Relaxed structures: MgCdHgTe3

One point defect at a time was put into MgCdHgTe3: Te vacancy (next to 2 Cd and 2 Mg); Hg vacancy. The perfect cell has 30 atoms. Its lattice was held, and the atoms relaxed.

A neutral Te vacancy (next to 2 Cd and 2 Mg) in MgCdHgTe3 (Imm2), 30-atom cell, relaxed in r2SCAN (VASP):
29
Lattice="4.6364 9.2723 0 9.2728 -4.6361 0 -2.3182 6.9542 -9.7237" pbc="T T T"
Cd -2.09 7 -9.719
Cd 2.09 11.545 -9.719
Cd 6.068 6.946 -9.523
Cd 3.205 6.962 -9.523
Te 8.923 6.942 -8.213
Te 0.35 6.966 -8.213
Te 9.338 11.521 -8.169
Te 4.571 11.66 -8.169
Mg 9.273 4.636 -6.675
Mg 0 4.727 -6.58
Mg 9.273 9.182 -6.58
Mg 4.628 4.16 -6.215
Mg 4.645 9.748 -6.215
Te 6.955 0 -4.991
Te 7.01 4.692 -4.98
Te 2.262 9.217 -4.98
Te 2.277 4.624 -4.901
Te 6.996 9.284 -4.901
Hg 6.948 2.365 -3.309
Hg 11.598 6.907 -3.309
Hg 2.285 6.946 -3.17
Hg 6.988 6.963 -3.17
Hg 2.318 2.318 -3.111
Te 9.219 -2.253 -1.577
Te 9.206 2.237 -1.593
Te 4.69 2.253 -1.577
Te 4.636 6.954 -1.594
Te 9.34 7.036 -1.593
Cd 9.273 4.636 -0.098

A neutral Te vacancy (next to 2 Cd and 2 Mg) in MgCdHgTe3 (Imm2), 30-atom cell, relaxed in PBEsol (Quantum ESPRESSO):
29
Lattice="4.6092 9.217 0 9.2184 -4.6085 0 -2.3046 6.9128 -9.6449" pbc="T T T"
Cd -2.073 6.961 -9.642
Cd 2.073 11.473 -9.642
Cd 3.181 6.915 -9.445
Cd 6.037 6.911 -9.445
Te 0.375 6.92 -8.175
Te 8.843 6.906 -8.175
Te 9.291 11.454 -8.12
Te 4.537 11.589 -8.12
Mg 9.218 4.609 -6.635
Mg -0.005 4.699 -6.526
Mg 9.223 9.127 -6.526
Mg 4.605 4.196 -6.209
Mg 4.614 9.63 -6.209
Te 6.914 0 -4.924
Te 6.978 4.67 -4.919
Te 2.241 9.155 -4.919
Te 2.262 4.597 -4.842
Te 6.956 9.229 -4.842
Hg 6.892 2.357 -3.276
Hg 11.545 6.86 -3.276
Hg 2.305 2.304 -3.097
Hg 2.269 6.899 -3.135
Hg 6.95 6.926 -3.135
Te 9.14 2.219 -1.568
Te 4.609 6.913 -1.57
Te 9.296 6.998 -1.568
Te 9.171 -2.226 -1.549
Te 4.657 2.226 -1.549
Cd 9.218 4.609 -0.092

A neutral Hg vacancy in MgCdHgTe3 (Imm2), 30-atom cell, relaxed in r2SCAN (VASP):
29
Lattice="4.6364 9.2723 0 9.2728 -4.6361 0 -2.3182 6.9542 -9.7237" pbc="T T T"
Te -0.01 6.945 -8.073
Te 4.646 6.964 -8.073
Te 4.636 11.59 -8.057
Te 9.277 6.942 -8.046
Te 9.268 11.603 -8.046
Mg 9.273 9.272 -6.464
Mg 0.051 4.641 -6.431
Mg 9.313 4.622 -6.423
Mg 4.596 4.65 -6.423
Mg 4.585 9.267 -6.431
Te 6.964 0.043 -4.881
Te 6.955 4.636 -4.878
Te 6.945 9.23 -4.881
Te 2.32 4.863 -4.792
Te 2.316 9.046 -4.792
Hg 2.275 2.417 -3.457
Hg 11.634 6.855 -3.457
Hg 7.037 2.36 -3.077
Hg 6.872 6.912 -3.077
Te 9.273 -2.318 -1.651
Te 9.478 2.316 -1.732
Te 4.432 6.956 -1.732
Te 4.589 2.336 -1.64
Te 9.32 6.936 -1.64
Cd 4.636 0 -0.002
Cd 9.286 0.049 -0.043
Cd 9.274 4.569 -0.026
Cd 4.636 4.703 -0.026
Cd 4.623 9.223 -0.043

A neutral Hg vacancy in MgCdHgTe3 (Imm2), 30-atom cell, relaxed in PBEsol (Quantum ESPRESSO):
29
Lattice="4.6092 9.217 0 9.2184 -4.6085 0 -2.3046 6.9128 -9.6449" pbc="T T T"
Te -0.011 6.894 -8.021
Te 4.62 6.931 -8.021
Te 9.228 6.89 -8.002
Te 4.609 11.521 -8.015
Te 9.209 11.544 -8.002
Mg 0.083 4.603 -6.361
Mg 4.546 4.629 -6.356
Mg 9.281 4.588 -6.356
Mg 4.526 9.222 -6.361
Mg 9.218 9.217 -6.423
Te 6.929 0.016 -4.83
Te 6.914 4.609 -4.827
Te 6.898 9.201 -4.83
Te 2.311 4.918 -4.671
Te 2.298 8.908 -4.671
Hg 2.281 2.434 -3.41
Hg 11.547 6.783 -3.41
Hg 7.014 2.326 -3.073
Hg 6.813 6.891 -3.073
Te 9.465 2.294 -1.752
Te 4.362 6.923 -1.752
Te 9.218 -2.304 -1.643
Te 4.582 2.326 -1.63
Te 9.246 6.891 -1.63
Cd 9.233 0.052 -0.055
Cd 4.594 9.165 -0.055
Cd 4.609 0 -0.007
Cd 9.217 4.525 -0.047
Cd 4.61 4.693 -0.047
